Relaxed structures: Sc4RuCu2Zn

One point defect at a time was put into Sc4RuCu2Zn: Sc vacancy (next to 4 Cu, 3 Ru, 6 Sc and 1 Zn); Ru vacancy; Cu-on-Ru antisite. The perfect cell has 32 atoms. Its lattice was held, and the atoms relaxed.

A neutral Sc vacancy (next to 4 Cu, 3 Ru, 6 Sc and 1 Zn) in Sc4RuCu2Zn (R-3m), 32-atom cell, relaxed in r2SCAN:
{"group": "R3m", "cell": {"a": 9.189, "c": 22.529}, "sites": [["Cu", "3a", 0, 0, 0.2431], ["Cu", "3a", 0, 0, 0.7436], ["Cu", "9b", 0.0034, 0.5017, 0.7522], ["Cu", "9b", 0.1765, 0.3529, 0.5812], ["Ru", "3a", 0, 0, 0.9984], ["Ru", "9b", 0.0084, 0.5042, 0.0031], ["Sc", "3a", 0, 0, 0.119], ["Sc", "3a", 0, 0, 0.3718], ["Sc", "3a", 0, 0, 0.8764], ["Sc", "9b", 0.0112, 0.5056, 0.3678], ["Sc", "9b", 0.1685, 0.3369, 0.4542], ["Sc", "9b", 0.1689, 0.3378, 0.9629], ["Sc", "9b", 0.1771, 0.3542, 0.218], ["Zn", "3a", 0, 0, 0.4947], ["Zn", "9b", 0.1727, 0.3454, 0.8355]]}

A neutral Sc vacancy (next to 4 Cu, 3 Ru, 6 Sc and 1 Zn) in Sc4RuCu2Zn (R-3m), 32-atom cell, relaxed in PBEsol:
{"group": "R3m", "cell": {"a": 9.115, "c": 22.319}, "sites": [["Cu", "3a", 0, 0, 0.2417], ["Cu", "3a", 0, 0, 0.7428], ["Cu", "9b", 0.0029, 0.5014, 0.2529], ["Cu", "9b", 0.1764, 0.3528, 0.0808], ["Ru", "3a", 0, 0, 0.498], ["Ru", "9b", 0.0083, 0.5041, 0.5033], ["Sc", "3a", 0, 0, 0.3759], ["Sc", "3a", 0, 0, 0.6187], ["Sc", "3a", 0, 0, 0.8721], ["Sc", "9b", 0.0099, 0.505, 0.8679], ["Sc", "9b", 0.1688, 0.3377, 0.9541], ["Sc", "9b", 0.169, 0.338, 0.463], ["Sc", "9b", 0.1769, 0.3537, 0.7182], ["Zn", "3a", 0, 0, 0.995], ["Zn", "9b", 0.1731, 0.3462, 0.3356]]}

A neutral Sc vacancy (next to 4 Cu, 3 Ru, 6 Sc and 1 Zn) in Sc4RuCu2Zn (R-3m), 32-atom cell, relaxed in r2SCAN+rVV10:
{"group": "R3m", "cell": {"a": 9.156, "c": 22.455}, "sites": [["Cu", "3a", 0, 0, 0.2428], ["Cu", "3a", 0, 0, 0.7414], ["Cu", "9b", 0.0027, 0.5013, 0.7524], ["Cu", "9b", 0.1765, 0.353, 0.5815], ["Ru", "3a", 0, 0, 0.9983], ["Ru", "9b", 0.007, 0.5035, 0.0031], ["Sc", "3a", 0, 0, 0.1193], ["Sc", "3a", 0, 0, 0.3718], ["Sc", "3a", 0, 0, 0.8761], ["Sc", "9b", 0.0097, 0.5049, 0.3682], ["Sc", "9b", 0.169, 0.3381, 0.4543], ["Sc", "9b", 0.1691, 0.3381, 0.9628], ["Sc", "9b", 0.1777, 0.3555, 0.2179], ["Zn", "3a", 0, 0, 0.494], ["Zn", "9b", 0.1732, 0.3463, 0.8359]]}

A neutral Ru vacancy in Sc4RuCu2Zn (R-3m), 32-atom cell, relaxed in r2SCAN:
{"group": "R-3m", "cell": {"a": 9.189, "c": 22.529}, "sites": [["Cu", "6c", 0, 0, 0.2479], ["Cu", "18h", 0.007, 0.5035, 0.2472], ["Ru", "9e", 0, 0.5, 0], ["Sc", "6c", 0, 0, 0.1205], ["Sc", "6c", 0, 0, 0.3714], ["Sc", "18h", 0.0017, 0.5009, 0.8791], ["Sc", "18h", 0.0026, 0.5013, 0.3716], ["Zn", "3b", 0, 0, 0.5], ["Zn", "9d", 0, 0.5, 0.5]]}

A neutral Ru vacancy in Sc4RuCu2Zn (R-3m), 32-atom cell, relaxed in PBEsol:
{"group": "R-3m", "cell": {"a": 9.115, "c": 22.319}, "sites": [["Cu", "6c", 0, 0, 0.247], ["Cu", "18h", 0.0063, 0.5032, 0.2467], ["Ru", "9e", 0, 0.5, 0], ["Sc", "6c", 0, 0, 0.1199], ["Sc", "6c", 0, 0, 0.3713], ["Sc", "18h", 0.0014, 0.5007, 0.8791], ["Sc", "18h", 0.0021, 0.5011, 0.3714], ["Zn", "3b", 0, 0, 0.5], ["Zn", "9d", 0, 0.5, 0.5]]}

A neutral Ru vacancy in Sc4RuCu2Zn (R-3m), 32-atom cell, relaxed in r2SCAN+rVV10:
{"group": "R-3m", "cell": {"a": 9.156, "c": 22.455}, "sites": [["Cu", "6c", 0, 0, 0.2481], ["Cu", "18h", 0.0074, 0.5037, 0.2471], ["Ru", "9e", 0, 0.5, 0], ["Sc", "6c", 0, 0, 0.1203], ["Sc", "6c", 0, 0, 0.3714], ["Sc", "18h", 0.0018, 0.5009, 0.3716], ["Sc", "18h", 0.002, 0.501, 0.8789], ["Zn", "3b", 0, 0, 0.5], ["Zn", "9d", 0, 0.5, 0.5]]}

A neutral Cu-on-Ru antisite in Sc4RuCu2Zn (R-3m), 32-atom cell, relaxed in r2SCAN:
{"group": "R-3m", "cell": {"a": 9.189, "c": 22.529}, "sites": [["Cu", "3a", 0, 0, 0], ["Cu", "6c", 0, 0, 0.2479], ["Cu", "18h", 0.0016, 0.5008, 0.2486], ["Ru", "9e", 0, 0.5, 0], ["Sc", "6c", 0, 0, 0.1224], ["Sc", "6c", 0, 0, 0.3719], ["Sc", "18h", 0.0003, 0.5002, 0.1212], ["Sc", "18h", 0.0035, 0.5018, 0.3721], ["Zn", "3b", 0, 0, 0.5], ["Zn", "9d", 0, 0.5, 0.5]]}

A neutral Cu-on-Ru antisite in Sc4RuCu2Zn (R-3m), 32-atom cell, relaxed in PBEsol:
{"group": "R-3m", "cell": {"a": 9.115, "c": 22.319}, "sites": [["Cu", "3a", 0, 0, 0], ["Cu", "6c", 0, 0, 0.2473], ["Cu", "18h", 0.0011, 0.5005, 0.2482], ["Ru", "9e", 0, 0.5, 0], ["Sc", "6c", 0, 0, 0.1224], ["Sc", "6c", 0, 0, 0.3719], ["Sc", "18h", 0.0006, 0.5003, 0.1212], ["Sc", "18h", 0.0037, 0.5018, 0.372], ["Zn", "3b", 0, 0, 0.5], ["Zn", "9d", 0, 0.5, 0.5]]}

A neutral Cu-on-Ru antisite in Sc4RuCu2Zn (R-3m), 32-atom cell, relaxed in r2SCAN+rVV10:
{"group": "R-3m", "cell": {"a": 9.156, "c": 22.455}, "sites": [["Cu", "3a", 0, 0, 0], ["Cu", "6c", 0, 0, 0.248], ["Cu", "18h", 0.0018, 0.5009, 0.2486], ["Ru", "9e", 0, 0.5, 0], ["Sc", "6c", 0, 0, 0.1224], ["Sc", "6c", 0, 0, 0.372], ["Sc", "18h", 0.0003, 0.5002, 0.1214], ["Sc", "18h", 0.0032, 0.5016, 0.3722], ["Zn", "3b", 0, 0, 0.5], ["Zn", "9d", 0, 0.5, 0.5]]}
